Relaxed structures: BaCa2Au2

One point defect at a time was put into BaCa2Au2: Ca vacancy (4-fold site); Ca-on-Ba antisite; Au vacancy (7-fold site). The perfect cell has 30 atoms. Its lattice was held, and the atoms relaxed.

BaCa2Au2 (Cmc21), relaxed in PBEsol:
{"group": "Cmc2_1", "cell": {"a": 4.408, "b": 14.513, "c": 9.452}, "sites": [["Au", "4a", 0, 0.2538, 0.6784], ["Au", "4a", 0, 0.4479, 0.8344], ["Ba", "4a", 0, 0.0953, 0.0026], ["Ca", "4a", 0, 0.1843, 0.3756], ["Ca", "4a", 0, 0.3876, 0.1488]]}

A neutral Ca vacancy (4-fold site) in BaCa2Au2 (Cmc21), 30-atom cell, relaxed in r2SCAN:
29
Lattice="0 0 9.7471 6.5859 7.4114 0 -6.5859 7.4114 0" pbc="T T T"
Ba 0.084 1.306 0.103
Ba -2.28 8.718 0.103
Ba 2.195 8.701 0.067
Ca 0.018 5.692 1.464
Ca 4.373 5.692 1.464
Au -2.068 3.429 1.629
Au -0.127 10.841 1.629
Au 2.195 3.636 1.691
Au 0.035 8.164 3.299
Au 4.356 8.164 3.299
Au -4.391 8.273 3.369
Ca 2.195 10.26 3.537
Ca -0.035 2.747 3.693
Ca -2.16 10.158 3.693
Ba 2.195 6.037 4.87
Ba -2.227 6.061 4.944
Ba 0.032 13.473 4.944
Ca -4.391 9.241 6.302
Ca 0.041 9.097 6.375
Ca 4.349 9.097 6.375
Au 2.195 11.201 6.506
Au -0.077 3.831 6.597
Au -2.118 11.242 6.597
Au -4.391 6.704 7.721
Au -0.084 6.637 8.222
Au 4.475 6.637 8.222
Ca 2.195 4.734 8.49
Ca -2.348 4.707 8.629
Ca 0.152 12.118 8.629

A neutral Ca vacancy (4-fold site) in BaCa2Au2 (Cmc21), 30-atom cell, relaxed in PBEsol:
29
Lattice="0 0 9.4515 6.6117 7.2563 0 -6.6117 7.2563 0" pbc="T T T"
Ba 0.087 1.28 0.062
Ba -2.291 8.536 0.062
Ba 2.204 8.474 0.073
Ca 0.005 5.559 1.414
Ca 4.403 5.559 1.414
Au -2.062 3.301 1.599
Au -0.142 10.557 1.599
Au 2.204 3.536 1.688
Au 0.064 8.029 3.162
Au 4.344 8.029 3.162
Au -4.408 8.125 3.198
Ca 2.204 10.12 3.418
Ca -0.037 2.697 3.619
Ca -2.167 9.954 3.619
Ba 2.204 5.924 4.723
Ba -2.233 5.963 4.781
Ba 0.029 13.219 4.781
Ca -4.408 9.072 6.102
Ca 0.065 8.915 6.182
Ca 4.343 8.915 6.182
Au 2.204 11.01 6.314
Au -0.099 3.769 6.472
Au -2.105 11.025 6.472
Au -4.408 6.549 7.446
Au -0.097 6.435 7.896
Au 4.505 6.435 7.896
Ca 2.204 4.615 8.273
Ca -2.403 4.605 8.418
Ca 0.2 11.861 8.418

A neutral Ca-on-Ba antisite in BaCa2Au2 (Cmc21), 30-atom cell, relaxed in r2SCAN:
30
Lattice="0 0 9.7471 6.5859 7.4114 0 -6.5859 7.4114 0" pbc="T T T"
Ca -4.391 5.73 1.288
Ca 0.169 5.841 1.526
Ca 4.222 5.841 1.526
Au -2.178 3.768 1.578
Au -0.017 11.179 1.578
Au 2.195 3.558 1.711
Au -4.391 8.134 3.177
Ca 2.195 9.98 3.458
Ca -0.096 2.619 3.576
Au 0.036 7.948 3.618
Au 4.354 7.948 3.618
Ca -2.1 10.03 3.576
Ba -2.251 5.861 4.748
Ba 0.056 13.273 4.748
Ba 2.195 5.846 5.095
Ca -4.391 8.958 6.244
Ca 0.087 9.078 6.405
Ca 4.304 9.078 6.405
Au 0.022 3.582 6.522
Au -2.218 10.993 6.522
Au 2.195 11.248 6.715
Au -4.391 6.57 8.048
Ca -1.939 4.876 8.439
Ca -0.257 12.288 8.439
Ca 2.195 4.617 8.545
Au 0.345 6.973 8.509
Au 4.045 6.973 8.509
Ca 2.195 9.245 9.602
Ba -0.043 1.449 9.715
Ba -2.152 8.861 9.715

A neutral Ca-on-Ba antisite in BaCa2Au2 (Cmc21), 30-atom cell, relaxed in PBEsol:
30
Lattice="0 0 9.4515 6.6117 7.2563 0 -6.6117 7.2563 0" pbc="T T T"
Ba -0.031 1.377 0.021
Ba -2.173 8.634 0.021
Ca -4.408 5.586 1.376
Ca 0.038 5.642 1.418
Ca 4.37 5.642 1.418
Au -2.224 3.515 1.62
Au 0.02 10.771 1.62
Au 2.204 3.543 1.705
Au -4.408 8.021 3.13
Au -0.003 7.975 3.22
Au 4.41 7.975 3.22
Ca -0.034 2.668 3.548
Ca -2.17 9.924 3.548
Ca 2.204 9.886 3.474
Ba -2.213 5.87 4.73
Ba 0.009 13.126 4.73
Ba 2.204 5.853 4.775
Ca -4.408 8.899 6.119
Ca 0.051 8.9 6.164
Ca 4.357 8.9 6.164
Au -0.003 3.676 6.404
Au -2.201 10.932 6.404
Au 2.204 11.008 6.372
Au -4.408 6.483 7.851
Au 0.077 6.601 8.008
Au 4.33 6.601 8.008
Ca -2.173 4.595 8.265
Ca 2.204 4.599 8.29
Ca -0.031 11.851 8.265
Ca 2.204 8.635 9.413

A neutral Au vacancy (7-fold site) in BaCa2Au2 (Cmc21), 30-atom cell, relaxed in r2SCAN:
29
Lattice="0 0 9.7471 6.5859 7.4114 0 -6.5859 7.4114 0" pbc="T T T"
Ba 2.195 8.914 -0.001
Ba -0.092 1.615 0.086
Ba -2.104 9.026 0.086
Ca -0.032 5.789 1.412
Ca 4.422 5.789 1.412
Ca -4.391 5.779 1.559
Au -2.207 3.739 1.675
Au 2.195 3.774 1.676
Au 0.012 11.15 1.675
Au -0.032 8.093 3.342
Au 4.423 8.093 3.342
Au -4.391 7.995 3.532
Ca 2.195 10.048 3.598
Ca 0.064 2.657 3.652
Ca -2.26 10.068 3.652
Ba -2.142 5.851 4.823
Ba 2.195 5.921 4.835
Ba -0.054 13.262 4.823
Ca -0.021 9.037 6.319
Ca 4.412 9.037 6.319
Ca -4.391 8.947 6.429
Au 2.195 11.095 6.507
Au 0.012 3.66 6.604
Au -2.207 11.071 6.604
Au -0.055 6.76 8.248
Au 4.445 6.76 8.248
Ca -2.276 4.799 8.436
Ca 0.081 12.21 8.436
Ca 2.195 4.767 8.456

A neutral Au vacancy (7-fold site) in BaCa2Au2 (Cmc21), 30-atom cell, relaxed in PBEsol:
29
Lattice="0 0 9.4515 6.6117 7.2563 0 -6.6117 7.2563 0" pbc="T T T"
Ba -0.128 1.521 0.112
Ba -2.076 8.778 0.112
Ca -0.02 5.625 1.353
Ca 4.428 5.625 1.353
Ca -4.408 5.658 1.526
Au -2.222 3.623 1.663
Au 2.204 3.597 1.694
Au 0.018 10.879 1.663
Au -0.038 8.002 3.124
Au 4.446 8.002 3.124
Au -4.408 7.974 3.305
Ca 2.204 9.87 3.509
Ca 0.035 2.673 3.602
Ca -2.239 9.929 3.602
Ba -2.156 5.801 4.664
Ba 2.204 5.855 4.734
Ba -0.048 13.058 4.664
Ca -0.02 8.866 6.13
Ca 4.428 8.866 6.13
Ca -4.408 8.774 6.241
Au 2.204 10.894 6.316
Au -0.012 3.647 6.483
Au -2.192 10.904 6.483
Au -0.041 6.472 7.849
Au 4.449 6.472 7.849
Ca -2.337 4.675 8.215
Ca 0.134 11.931 8.215
Ca 2.204 4.571 8.265
Ba 2.204 8.649 9.447
